Relaxed structures: Ti3Pd5

In Ti3Pd5, one Pd atom in 20 (next to 5 Pd and 5 Ti) was replaced by Mg, V or W. All runs used one cell of 32 atoms, in which the atoms and the lattice relaxed.

Mg substituting for Pd (next to 5 Pd and 5 Ti) in Ti3Pd5 (P4/mmm), 1 in 20, relaxed in r2SCAN:
{"group": "I4mm", "cell": {"a": 6.56, "c": 22.972}, "sites": [["Mg", "2a", 0, 0, 0.3171], ["Pd", "2a", 0, 0, 0.1971], ["Pd", "2a", 0, 0, 0.6898], ["Pd", "2a", 0, 0, 0.811], ["Pd", "4b", 0, 0.5, 0.1888], ["Pd", "4b", 0, 0.5, 0.308], ["Pd", "8c", 0.2342, 0.2342, 0.9996], ["Pd", "8c", 0.2416, 0.2416, 0.3782], ["Pd", "8c", 0.2486, 0.2486, 0.1212], ["Ti", "2a", 0, 0, 0.0697], ["Ti", "2a", 0, 0, 0.4434], ["Ti", "2a", 0, 0, 0.5689], ["Ti", "2a", 0, 0, 0.9287], ["Ti", "4b", 0, 0.5, 0.0671], ["Ti", "4b", 0, 0.5, 0.4308], ["Ti", "8c", 0.2435, 0.2435, 0.7474]]}

Mg substituting for Pd (next to 5 Pd and 5 Ti) in Ti3Pd5 (P4/mmm), 1 in 20, relaxed in PBEsol:
{"group": "I4mm", "cell": {"a": 6.527, "c": 22.74}, "sites": [["Mg", "2a", 0, 0, 0.3165], ["Pd", "2a", 0, 0, 0.1961], ["Pd", "2a", 0, 0, 0.6896], ["Pd", "2a", 0, 0, 0.8113], ["Pd", "4b", 0, 0.5, 0.1887], ["Pd", "4b", 0, 0.5, 0.3083], ["Pd", "8c", 0.2343, 0.2343, 0.9997], ["Pd", "8c", 0.2419, 0.2419, 0.3781], ["Pd", "8c", 0.2493, 0.2493, 0.1214], ["Ti", "2a", 0, 0, 0.0701], ["Ti", "2a", 0, 0, 0.4433], ["Ti", "2a", 0, 0, 0.5682], ["Ti", "2a", 0, 0, 0.9286], ["Ti", "4b", 0, 0.5, 0.0672], ["Ti", "4b", 0, 0.5, 0.4309], ["Ti", "8c", 0.2434, 0.2434, 0.7474]]}

Mg substituting for Pd (next to 5 Pd and 5 Ti) in Ti3Pd5 (P4/mmm), 1 in 20, relaxed in r2SCAN+D3(BJ):
{"group": "I4mm", "cell": {"a": 6.519, "c": 22.83}, "sites": [["Mg", "2a", 0, 0, 0.3169], ["Pd", "2a", 0, 0, 0.1969], ["Pd", "2a", 0, 0, 0.6897], ["Pd", "2a", 0, 0, 0.8112], ["Pd", "4b", 0, 0.5, 0.1888], ["Pd", "4b", 0, 0.5, 0.3081], ["Pd", "8c", 0.2344, 0.2344, 0.9996], ["Pd", "8c", 0.2414, 0.2414, 0.3779], ["Pd", "8c", 0.2486, 0.2486, 0.1213], ["Ti", "2a", 0, 0, 0.0697], ["Ti", "2a", 0, 0, 0.4434], ["Ti", "2a", 0, 0, 0.5685], ["Ti", "2a", 0, 0, 0.9286], ["Ti", "4b", 0, 0.5, 0.067], ["Ti", "4b", 0, 0.5, 0.4309], ["Ti", "8c", 0.2438, 0.2438, 0.7475]]}

V substituting for Pd (next to 5 Pd and 5 Ti) in Ti3Pd5 (P4/mmm), 1 in 20, spin-polarized, relaxed in r2SCAN:
{"group": "I4mm", "cell": {"a": 6.535, "c": 23.073}, "sites": [["Pd", "2a", 0, 0, 0.1929], ["Pd", "2a", 0, 0, 0.6924], ["Pd", "2a", 0, 0, 0.8119], ["Pd", "4b", 0, 0.5, 0.1891], ["Pd", "4b", 0, 0.5, 0.3084], ["Pd", "8c", 0.2277, 0.2277, 0.9994], ["Pd", "8c", 0.2389, 0.2389, 0.3787], ["Pd", "8c", 0.247, 0.247, 0.6207], ["Ti", "2a", 0, 0, 0.0714], ["Ti", "2a", 0, 0, 0.4452], ["Ti", "2a", 0, 0, 0.5647], ["Ti", "2a", 0, 0, 0.927], ["Ti", "4b", 0, 0.5, 0.0668], ["Ti", "4b", 0, 0.5, 0.4316], ["Ti", "8c", 0.2483, 0.2483, 0.7483], ["V", "2a", 0, 0, 0.314]]}

V substituting for Pd (next to 5 Pd and 5 Ti) in Ti3Pd5 (P4/mmm), 1 in 20, spin-polarized, relaxed in PBEsol:
{"group": "I4mm", "cell": {"a": 6.505, "c": 22.774}, "sites": [["Pd", "2a", 0, 0, 0.1923], ["Pd", "2a", 0, 0, 0.6915], ["Pd", "2a", 0, 0, 0.8119], ["Pd", "4b", 0, 0.5, 0.189], ["Pd", "4b", 0, 0.5, 0.309], ["Pd", "8c", 0.2303, 0.2303, 0.9995], ["Pd", "8c", 0.24, 0.24, 0.3786], ["Pd", "8c", 0.2472, 0.2472, 0.6209], ["Ti", "2a", 0, 0, 0.071], ["Ti", "2a", 0, 0, 0.4426], ["Ti", "2a", 0, 0, 0.5651], ["Ti", "2a", 0, 0, 0.9274], ["Ti", "4b", 0, 0.5, 0.0671], ["Ti", "4b", 0, 0.5, 0.4317], ["Ti", "8c", 0.2488, 0.2488, 0.7487], ["V", "2a", 0, 0, 0.3141]]}

V substituting for Pd (next to 5 Pd and 5 Ti) in Ti3Pd5 (P4/mmm), 1 in 20, spin-polarized, relaxed in r2SCAN+D3(BJ):
{"group": "I4mm", "cell": {"a": 6.493, "c": 22.938}, "sites": [["Pd", "2a", 0, 0, 0.1927], ["Pd", "2a", 0, 0, 0.6923], ["Pd", "2a", 0, 0, 0.812], ["Pd", "4b", 0, 0.5, 0.1891], ["Pd", "4b", 0, 0.5, 0.3086], ["Pd", "8c", 0.2282, 0.2282, 0.9995], ["Pd", "8c", 0.239, 0.239, 0.3786], ["Pd", "8c", 0.2469, 0.2469, 0.6208], ["Ti", "2a", 0, 0, 0.0714], ["Ti", "2a", 0, 0, 0.4452], ["Ti", "2a", 0, 0, 0.5644], ["Ti", "2a", 0, 0, 0.9271], ["Ti", "4b", 0, 0.5, 0.0666], ["Ti", "4b", 0, 0.5, 0.4318], ["Ti", "8c", 0.2485, 0.2485, 0.7484], ["V", "2a", 0, 0, 0.3138]]}

W substituting for Pd (next to 5 Pd and 5 Ti) in Ti3Pd5 (P4/mmm), 1 in 20, relaxed in r2SCAN:
{"group": "I4mm", "cell": {"a": 6.537, "c": 23.08}, "sites": [["Pd", "2a", 0, 0, 0.1868], ["Pd", "2a", 0, 0, 0.6911], ["Pd", "2a", 0, 0, 0.811], ["Pd", "4b", 0, 0.5, 0.1897], ["Pd", "4b", 0, 0.5, 0.3097], ["Pd", "8c", 0.2328, 0.2328, 0.9998], ["Pd", "8c", 0.2442, 0.2442, 0.3805], ["Pd", "8c", 0.2455, 0.2455, 0.6197], ["Ti", "2a", 0, 0, 0.0704], ["Ti", "2a", 0, 0, 0.4393], ["Ti", "2a", 0, 0, 0.5634], ["Ti", "2a", 0, 0, 0.9283], ["Ti", "4b", 0, 0.5, 0.0675], ["Ti", "4b", 0, 0.5, 0.4324], ["Ti", "8c", 0.2457, 0.2457, 0.2496], ["W", "2a", 0, 0, 0.313]]}

W substituting for Pd (next to 5 Pd and 5 Ti) in Ti3Pd5 (P4/mmm), 1 in 20, relaxed in PBEsol:
{"group": "I4mm", "cell": {"a": 6.507, "c": 22.81}, "sites": [["Pd", "2a", 0, 0, 0.1871], ["Pd", "2a", 0, 0, 0.6908], ["Pd", "2a", 0, 0, 0.8107], ["Pd", "4b", 0, 0.5, 0.1894], ["Pd", "4b", 0, 0.5, 0.3099], ["Pd", "8c", 0.2337, 0.2337, 0.9999], ["Pd", "8c", 0.2455, 0.2455, 0.6201], ["Pd", "8c", 0.2461, 0.2461, 0.3802], ["Ti", "2a", 0, 0, 0.0706], ["Ti", "2a", 0, 0, 0.4383], ["Ti", "2a", 0, 0, 0.5629], ["Ti", "2a", 0, 0, 0.9285], ["Ti", "4b", 0, 0.5, 0.0677], ["Ti", "4b", 0, 0.5, 0.4323], ["Ti", "8c", 0.2465, 0.2465, 0.2496], ["W", "2a", 0, 0, 0.3136]]}

W substituting for Pd (next to 5 Pd and 5 Ti) in Ti3Pd5 (P4/mmm), 1 in 20, relaxed in r2SCAN+D3(BJ):
{"group": "I4mm", "cell": {"a": 6.497, "c": 22.941}, "sites": [["Pd", "2a", 0, 0, 0.1868], ["Pd", "2a", 0, 0, 0.691], ["Pd", "2a", 0, 0, 0.8109], ["Pd", "4b", 0, 0.5, 0.1896], ["Pd", "4b", 0, 0.5, 0.3098], ["Pd", "8c", 0.2332, 0.2332, 0.9998], ["Pd", "8c", 0.2451, 0.2451, 0.3803], ["Pd", "8c", 0.2455, 0.2455, 0.6199], ["Ti", "2a", 0, 0, 0.0704], ["Ti", "2a", 0, 0, 0.4392], ["Ti", "2a", 0, 0, 0.5629], ["Ti", "2a", 0, 0, 0.9285], ["Ti", "4b", 0, 0.5, 0.0674], ["Ti", "4b", 0, 0.5, 0.4325], ["Ti", "8c", 0.246, 0.246, 0.2496], ["W", "2a", 0, 0, 0.3131]]}
